Relaxed structures: Hf2TiGa2

In Hf2TiGa2, one Ga atom in 12 was replaced by Li, Si or Pb. All runs used one cell of 30 atoms, in which the atoms and the lattice relaxed.

Li substituting for Ga in Hf2TiGa2 (P4/mbm), 1 in 12, spin-polarized, relaxed in r2SCAN:
{"group": "Amm2", "cell": {"a": 11.314, "b": 9.865, "c": 9.896}, "sites": [["Ga", "2a", 0, 0, 0.12], ["Ga", "4c", 0.3298, 0, 0.8741], ["Ga", "4c", 0.3336, 0, 0.1266], ["Ga", "4d", 0, 0.1264, 0.4988], ["Ga", "8f", 0.3345, 0.1255, 0.5], ["Hf", "2b", 0.5, 0, 0.3233], ["Hf", "2b", 0.5, 0, 0.6795], ["Hf", "4c", 0.1655, 0, 0.3238], ["Hf", "4c", 0.1661, 0, 0.6729], ["Hf", "4e", 0.5, 0.1754, 0.9997], ["Hf", "8f", 0.1683, 0.1785, 0.0032], ["Li", "2a", 0, 0, 0.879], ["Ti", "4d", 0, 0.248, 0.2469], ["Ti", "8f", 0.333, 0.2499, 0.7499]]}

Li substituting for Ga in Hf2TiGa2 (P4/mbm), 1 in 12, spin-polarized, relaxed in PBEsol:
{"group": "Amm2", "cell": {"a": 11.148, "b": 9.832, "c": 9.822}, "sites": [["Ga", "2a", 0, 0, 0.1238], ["Ga", "4c", 0.3297, 0, 0.8728], ["Ga", "4c", 0.3345, 0, 0.1279], ["Ga", "4d", 0, 0.1276, 0.4973], ["Ga", "8f", 0.3348, 0.1268, 0.4999], ["Hf", "2b", 0.5, 0, 0.3248], ["Hf", "2b", 0.5, 0, 0.6784], ["Hf", "4c", 0.1663, 0, 0.6719], ["Hf", "4c", 0.167, 0, 0.3244], ["Hf", "4e", 0.5, 0.1742, 0.9983], ["Hf", "8f", 0.1687, 0.1776, 0.0044], ["Li", "2a", 0, 0, 0.8799], ["Ti", "4d", 0, 0.2491, 0.2457], ["Ti", "8f", 0.3321, 0.2496, 0.7498]]}

Si substituting for Ga in Hf2TiGa2 (P4/mbm), 1 in 12, spin-polarized, relaxed in r2SCAN:
{"group": "Amm2", "cell": {"a": 11.274, "b": 9.856, "c": 9.862}, "sites": [["Ga", "2a", 0, 0, 0.126], ["Ga", "4c", 0.3334, 0, 0.1255], ["Ga", "4c", 0.3347, 0, 0.874], ["Ga", "4d", 0, 0.126, 0.4999], ["Ga", "8f", 0.3314, 0.1259, 0.5005], ["Hf", "2b", 0.5, 0, 0.3246], ["Hf", "2b", 0.5, 0, 0.6749], ["Hf", "4c", 0.1645, 0, 0.6794], ["Hf", "4c", 0.1663, 0, 0.3229], ["Hf", "4e", 0.5, 0.1778, 0.0004], ["Hf", "8f", 0.1653, 0.1744, 0.9973], ["Si", "2a", 0, 0, 0.8756], ["Ti", "4d", 0, 0.2472, 0.7513], ["Ti", "8f", 0.3333, 0.2499, 0.2502]]}

Si substituting for Ga in Hf2TiGa2 (P4/mbm), 1 in 12, spin-polarized, relaxed in PBEsol:
{"group": "Amm2", "cell": {"a": 11.087, "b": 9.811, "c": 9.823}, "sites": [["Ga", "2a", 0, 0, 0.1275], ["Ga", "4c", 0.3332, 0, 0.1268], ["Ga", "4c", 0.3349, 0, 0.8726], ["Ga", "4d", 0, 0.1271, 0.4999], ["Ga", "8f", 0.3313, 0.1272, 0.5007], ["Hf", "2b", 0.5, 0, 0.3253], ["Hf", "2b", 0.5, 0, 0.6738], ["Hf", "4c", 0.1639, 0, 0.6787], ["Hf", "4c", 0.1663, 0, 0.3242], ["Hf", "4e", 0.5, 0.1771, 0.0003], ["Hf", "8f", 0.165, 0.1734, 0.9967], ["Si", "2a", 0, 0, 0.8745], ["Ti", "4d", 0, 0.2467, 0.752], ["Ti", "8f", 0.3313, 0.2498, 0.2501]]}

Pb substituting for Ga in Hf2TiGa2 (P4/mbm), 1 in 12, spin-polarized, relaxed in r2SCAN:
{"group": "Amm2", "cell": {"a": 11.375, "b": 9.922, "c": 9.953}, "sites": [["Ga", "2a", 0, 0, 0.1351], ["Ga", "4c", 0.3306, 0, 0.8748], ["Ga", "4c", 0.3329, 0, 0.1258], ["Ga", "4d", 0, 0.1259, 0.4995], ["Ga", "8f", 0.3391, 0.1258, 0.4977], ["Hf", "2b", 0.5, 0, 0.3195], ["Hf", "2b", 0.5, 0, 0.6805], ["Hf", "4c", 0.1693, 0, 0.326], ["Hf", "4c", 0.175, 0, 0.6653], ["Hf", "4e", 0.5, 0.1726, 0.9982], ["Hf", "8f", 0.1703, 0.1822, 0.0083], ["Pb", "2a", 0, 0, 0.8694], ["Ti", "4d", 0, 0.2434, 0.2468], ["Ti", "8f", 0.3349, 0.249, 0.7496]]}

Pb substituting for Ga in Hf2TiGa2 (P4/mbm), 1 in 12, spin-polarized, relaxed in PBEsol:
{"group": "Amm2", "cell": {"a": 11.174, "b": 9.883, "c": 9.913}, "sites": [["Ga", "2a", 0, 0, 0.1358], ["Ga", "4c", 0.3298, 0, 0.8735], ["Ga", "4c", 0.3328, 0, 0.1275], ["Ga", "4d", 0, 0.1274, 0.4994], ["Ga", "8f", 0.3397, 0.1276, 0.497], ["Hf", "2b", 0.5, 0, 0.3203], ["Hf", "2b", 0.5, 0, 0.6801], ["Hf", "4c", 0.1684, 0, 0.3272], ["Hf", "4c", 0.1757, 0, 0.6631], ["Hf", "4e", 0.5, 0.171, 0.9997], ["Hf", "8f", 0.1702, 0.1811, 0.0095], ["Pb", "2a", 0, 0, 0.8675], ["Ti", "4d", 0, 0.2428, 0.2459], ["Ti", "8f", 0.3338, 0.2494, 0.7494]]}
